Relaxed structures: PbBr2

A second layer was laid on a sheet of PbBr2, in different stackings. The atoms and the in-plane lattice relaxed, and the threefold axis kept the layers from sliding.

A sheet of PbBr2, two layers, parallel, Br over Pb, relaxed in rev-vdW-DF2 (Quantum ESPRESSO):
6
Lattice="4.4049 0 0 -2.2025 3.8148 0 0 0 22.8128" pbc="T T F"
Br 0 0 6.502
Pb 2.202 1.272 8.201
Br 0 2.543 9.896
Br 2.202 1.272 12.917
Pb 0 2.543 14.612
Br 0 0 16.311

A sheet of PbBr2, two layers, parallel, Br over a deeper Br, relaxed in rev-vdW-DF2 (Quantum ESPRESSO):
6
Lattice="4.404 0 0 -2.202 3.814 0 0 0 22.8128" pbc="T T F"
Br 0 0 6.532
Pb 2.202 1.271 8.23
Br 0 2.543 9.927
Br 0 0 12.886
Pb 2.202 1.271 14.583
Br 0 2.543 16.281

A sheet of PbBr2, two layers, turned 180°, Br over a deeper Br, relaxed in rev-vdW-DF2 (Quantum ESPRESSO):
6
Lattice="4.4076 0 0 -2.2038 3.8171 0 0 0 22.8128" pbc="T T F"
Br 0 0 6.533
Pb 2.204 1.272 8.23
Br 0 2.545 9.923
Br 0 0 12.89
Pb 0 2.545 14.583
Br 2.204 1.272 16.28
